Relaxed structures: CuMnAs

In CuMnAs, one Mn atom in 8 was replaced by Mg or Co. All runs used one cell of 24 atoms, in which the atoms and the lattice relaxed.

CuMnAs (P4/nmm), spin-polarized, relaxed in PBEsol (GPAW):
{"group": "P4/nmm", "origin": 2, "cell": {"a": 3.581, "c": 6.348}, "sites": [["As", "2c", 0.25, 0.25, 0.2236], ["Cu", "2b", 0.25, 0.75, 0.5], ["Mn", "2c", 0.25, 0.25, 0.8513]]}

Mg substituting for Mn in CuMnAs (P4/nmm), 1 in 8, spin-polarized, relaxed in PBEsol (GPAW):
{"group": "I4mm", "cell": {"a": 7.28, "c": 12.678}, "sites": [["As", "2a", 0, 0, 0.1349], ["As", "2a", 0, 0, 0.6316], ["As", "4b", 0, 0.5, 0.1389], ["As", "8c", 0.241, 0.241, 0.8629], ["Cu", "8d", 0, 0.2497, 0.0024], ["Cu", "8d", 0, 0.2545, 0.4985], ["Mg", "2a", 0, 0, 0.3334], ["Mn", "2a", 0, 0, 0.8206], ["Mn", "4b", 0, 0.5, 0.3263], ["Mn", "8c", 0.2456, 0.2456, 0.6735]]}

Co substituting for Mn in CuMnAs (P4/nmm), 1 in 8, spin-polarized, relaxed in PBEsol (GPAW):
{"group": "I4mm", "cell": {"a": 7.127, "c": 12.68}, "sites": [["As", "2a", 0, 0, 0.143], ["As", "2a", 0, 0, 0.6372], ["As", "4b", 0, 0.5, 0.1392], ["As", "8c", 0.2454, 0.2454, 0.3612], ["Co", "2a", 0, 0, 0.3257], ["Cu", "8d", 0, 0.2485, 0.9996], ["Cu", "8d", 0, 0.2509, 0.4996], ["Mn", "2a", 0, 0, 0.8234], ["Mn", "4b", 0, 0.5, 0.3252], ["Mn", "8c", 0.2495, 0.2495, 0.1751]]}
